Computed properties of CaHfSiGeO7 (P1)

CaHfSiGeO7 was built from CaZrSi2O7 (C2) by replacing 50% of the Si by Ge in an ordered pattern, then replacing Zr by Hf.

We optimised the atoms and lattice with plane-wave HSE06 in VASP. For comparison we relaxed it with r2SCAN (VASP) and the machine-learned potential MACE-MPA-0+D3(BJ).

Computing times, on virtual CPUs of a shared Intel Xeon server
Method | k-points | One run
HSE06 (VASP) | 3×3×3 | 7.6 min on 16 CPUs
r2SCAN (VASP) | 4×4×5 | 5.9 min on 1 CPU
TPSS (VASP) | 4×4×5 | 7.4 min on 1 CPU
DD-PBE0 (VASP) | 3×3×3 | 5 min on 16 CPUs
HSE06+BSE (VASP) | 5×5×6 | 46 min on 16 CPUs
MACE-MPA-0+D3(BJ) | n/a | under 1 s on 1 CPU
One run is the wall time to compute the 11-atom cell from scratch, at fixed geometry with those k-points, plus any analysis of its bands, orbitals and charges, which differs between methods. One run of DD-PBE0 (VASP) leaves out the run for its permittivity. Semilocal runs correct the energies, forces and stresses of HSE06 (VASP) for a coarse k-mesh, and a single run's time leaves them out. The time of a method with +BSE in its name includes its semilocal bands and screening, but not the run whose gap it borrows.

The HSE06 k-mesh is coarse, which can put its gap about 0.05 eV off.

The crystal is triclinic (P1). Its primitive cell in extended XYZ format, in Å:
11
Lattice="3.4858 -4.3364 0.0466 3.4832 4.3343 -0.0668 -0.9792 -0.0597 4.6681" pbc="T T T"
O 2.933 -2.507 2.229
O 4.024 2.508 1.312
O 1.91 2.545 3.417
O 4.557 -0.37 1.07
O 1.649 -0.51 3.471
O 4.346 1.283 3.675
O 1.681 1.198 0.874
Ge 4.564 -1.867 1.954
Si 1.454 -1.93 2.714
Ca 6.797 0.047 0.217
Hf 2.513 0.921 4.599

Ca has 6 O at 2.27 to 2.66 Å; Hf has 6 O at 2.02 to 2.13 Å; Si has 4 O at 1.62 to 1.66 Å.

Band gap (eV): HSE06 gives 6.41, r2SCAN gives 5.15
Formation energy (eV/atom): HSE06 gives −2.972, r2SCAN gives −3.091, MACE-MPA-0+D3(BJ) gives −3.047
Volume per atom (Å³): HSE06 gives 12.81, r2SCAN gives 12.81, MACE-MPA-0+D3(BJ) gives 12.98
Bulk modulus (GPa): MACE-MPA-0+D3(BJ) gives 135
Harmonic-mean electron mass (m_e): r2SCAN gives 0.511

In HSE06 the gap is nearly direct. Excitons were added by the Bethe-Salpeter equation (HSE06+BSE, in VASP), on PBEsol bands moved rigidly to the gap of HSE06. In tests, such excitons' binding energies lay up to 35% above those of published calculations. The ions are held still. In a polar crystal their screening weakens the real binding, at times severalfold if it is well under 1 eV. The equation's k-mesh and limited bands can put its refractive index 5% off, or 10% near the absorption edge. HSE06's gap is often 1 to 3 eV too narrow in a wide-gap crystal, and about 1 eV in a thin film, which puts the excitons too low by as much, and an index up to 15% too high. In HSE06+BSE, the lowest direct exciton's binding energy is 0.69 eV, the lowest bright exciton's energy is 5.75 eV and the mean refractive index at 589 nm is 1.86. The binding energy counts from the smallest direct gap, and that exciton is bright.

At 0 K, MACE-MPA-0+D3(BJ) finds no imaginary vibration in a supercell of 22 atoms.